Relaxed structures: ZrHf2N4

One point defect at a time was put into ZrHf2N4: Zr-on-Hf antisite (site 4 of 4); N interstitial; F interstitial. The perfect cell has 28 atoms. Its lattice was held, and the atoms relaxed.

A neutral Zr-on-Hf antisite (site 4 of 4) in ZrHf2N4 (Pm), 28-atom cell, relaxed in PBE:
28
Lattice="0 -7.2625 0 8.5091 0 0.3836 -3.9009 -3.6313 7.1445" pbc="T T T"
N 2.097 -5.447 0.199
N 2.099 -1.816 0.198
Zr 6.211 -5.447 1.133
Hf 6.202 -1.816 1.153
N 4.503 -5.447 2.218
N 4.497 -1.816 2.224
Zr 2.44 -5.447 2.285
Zr 2.435 -1.816 2.28
N -1.257 -5.447 2.581
N -1.255 -1.816 2.568
N 1.553 -7.262 2.891
N 1.553 -3.631 2.891
Zr -0.509 -7.264 3.353
Zr -0.509 -3.63 3.353
Hf 5.109 -9.078 4.183
Hf 5.12 -5.447 4.174
N 3.082 -9.078 4.695
N 3.087 -5.447 4.673
N 5.852 -7.264 4.949
N 5.852 -3.63 4.949
Hf 2.177 -7.258 5.231
Hf 2.177 -3.636 5.231
N 0.114 -7.265 5.324
N 0.114 -3.629 5.324
Hf -1.608 -7.263 6.364
Hf -1.608 -3.631 6.364
N 2.494 -7.247 7.304
N 2.494 -3.647 7.304

A neutral N interstitial in ZrHf2N4 (Pm), 28-atom cell, spin-polarized, relaxed in PBE:
29
Lattice="0 -7.2625 0 8.5091 0 0.3836 -3.9009 -3.6313 7.1445" pbc="T T T"
N 2.171 -5.397 0.205
N 2.171 -1.866 0.205
N 7.442 -7.263 0.987
Hf 6.31 -5.39 1.191
Hf 6.31 -1.872 1.191
N 4.576 -5.449 2.211
N 4.576 -1.813 2.211
Zr 2.515 -5.433 2.273
Zr 2.515 -1.83 2.273
N -1.285 -5.368 2.703
N -1.285 -1.895 2.703
N 1.621 -7.263 2.793
N 1.579 -3.631 2.956
Zr -0.458 -7.263 3.206
Zr -0.506 -3.631 3.474
Hf 5.179 -9.083 4.194
Hf 5.179 -5.442 4.194
N 3.118 -9.077 4.658
N 3.118 -5.448 4.658
N 5.857 -7.263 4.955
Hf 2.173 -3.631 5.086
N 5.861 -3.631 5.052
N 0.168 -7.263 5.19
Hf 2.22 -7.263 5.212
N 0.153 -3.631 5.439
Hf -1.517 -7.263 6.308
Hf -1.597 -3.631 6.447
N 2.515 -3.631 7.227
N 2.59 -7.263 7.294

A neutral F interstitial in ZrHf2N4 (Pm), 28-atom cell, spin-polarized, relaxed in PBE:
29
Lattice="0 -7.2625 0 8.5091 0 0.3836 -3.9009 -3.6313 7.1445" pbc="T T T"
F 0.019 -7.263 0.173
N 2.219 -5.385 0.234
N 2.219 -1.877 0.234
Hf 6.239 -5.434 1.167
Hf 6.239 -1.828 1.167
N 4.551 -5.389 2.235
N 4.551 -1.874 2.235
Zr 2.483 -5.415 2.294
Zr 2.483 -1.848 2.294
N -1.245 -5.452 2.599
N -1.245 -1.81 2.599
N 1.659 -7.263 2.858
N 1.529 -3.631 2.966
Zr -0.418 -7.263 3.293
Zr -0.554 -3.631 3.455
Hf 5.146 -9.078 4.198
Hf 5.146 -5.447 4.198
N 3.108 -9.102 4.723
N 3.108 -5.423 4.723
N 5.862 -3.631 4.944
N 5.86 -7.263 4.978
Hf 2.233 -7.263 5.245
Hf 2.103 -3.631 5.158
N 0.188 -7.263 5.255
N 0.02 -3.631 5.419
Hf -1.51 -7.263 6.341
Hf -1.842 -3.631 6.503
N 2.499 -7.263 7.333
N 2.108 -3.631 7.288
